Relaxed structures: In4YGaAl6N12

One point defect at a time was put into In4YGaAl6N12: N vacancy (site 2 of 12); N vacancy (site 8 of 12); Ga-on-In antisite (site 1 of 4). The perfect cell has 24 atoms. Its lattice was held, and the atoms relaxed.

A neutral N vacancy (site 2 of 12) in In4YGaAl6N12 (P1), 24-atom cell, relaxed in PBEsol:
23
Lattice="-6.1066 -1.6395 -0.0177 -0.0096 6.5938 -0.0018 1.9865 3.296 -7.5042" pbc="T T T"
In -0.877 4.948 -7.117
In -1.087 8.204 -6.944
Al -3.739 6.491 -6.728
Al -3.761 3.392 -6.615
N -2.837 4.953 -6.232
N 0.824 8.269 -5.678
N 0.734 4.965 -5.596
Al 0.681 3.264 -4.605
Al 0.565 6.672 -4.584
Ga -2.291 1.709 -4.223
Y -2.31 4.926 -4.126
N -1.034 3.16 -3.813
N -1.167 6.77 -3.832
N -4.105 1.651 -3.199
N -4.331 4.963 -3.126
Al -4.239 -0.002 -2.078
Al -4.244 3.303 -2.125
In -0.832 3.258 -1.692
In -0.855 6.602 -1.704
N -5.805 3.308 -1.064
N -5.795 -0.024 -0.964
N -2.81 -0.065 -0.861
N -2.8 3.333 -0.922

A neutral N vacancy (site 8 of 12) in In4YGaAl6N12 (P1), 24-atom cell, relaxed in PBEsol:
23
Lattice="-6.1066 -1.6395 -0.0177 -0.0096 6.5938 -0.0018 1.9865 3.296 -7.5042" pbc="T T T"
In -0.896 4.946 -7.11
In -0.899 8.239 -7.033
Al -3.678 6.608 -6.658
Al -3.718 3.296 -6.605
N -2.86 4.947 -6.232
N -2.832 1.662 -6.078
N 0.802 8.244 -5.665
N 0.728 4.961 -5.605
Al 0.654 3.265 -4.641
Al 0.542 6.651 -4.6
Ga -2.325 1.73 -4.15
Y -2.328 4.912 -4.124
N -1.19 6.761 -3.854
N -1.002 3.172 -3.794
N -4.36 4.959 -3.137
Al -4.252 3.36 -2.096
Al -4.309 -0.096 -2.031
In -0.793 3.268 -1.689
In -0.86 6.595 -1.749
N -5.844 -0.038 -0.964
N -5.805 3.32 -1.037
N -2.819 -0.025 -0.921
N -2.79 3.321 -0.932

A neutral Ga-on-In antisite (site 1 of 4) in In4YGaAl6N12 (P1), 24-atom cell, relaxed in PBEsol:
24
Lattice="-6.1066 -1.6395 -0.0177 -0.0096 6.5938 -0.0018 1.9865 3.296 -7.5042" pbc="T T T"
Ga -0.924 4.944 -7.124
In -0.894 8.264 -7.026
Al -3.724 3.313 -6.659
Al -3.668 6.6 -6.679
N -2.748 4.947 -6.324
N -2.843 1.677 -6.077
N 0.63 4.956 -5.7
N 0.809 8.225 -5.655
Al 0.645 3.259 -4.615
Al 0.556 6.629 -4.59
Ga -2.317 1.661 -4.174
Y -2.29 4.918 -4.191
N -1.075 3.135 -3.785
N -1.168 6.743 -3.815
N -4.114 1.669 -3.202
N -4.286 4.945 -3.117
Al -4.232 0.031 -2.078
Al -4.262 3.285 -2.078
In -0.88 3.255 -1.653
In -0.853 6.63 -1.702
N -5.798 0.005 -1.019
N 0.248 4.947 -1.034
N -2.807 0.094 -0.805
N -2.848 3.224 -0.786
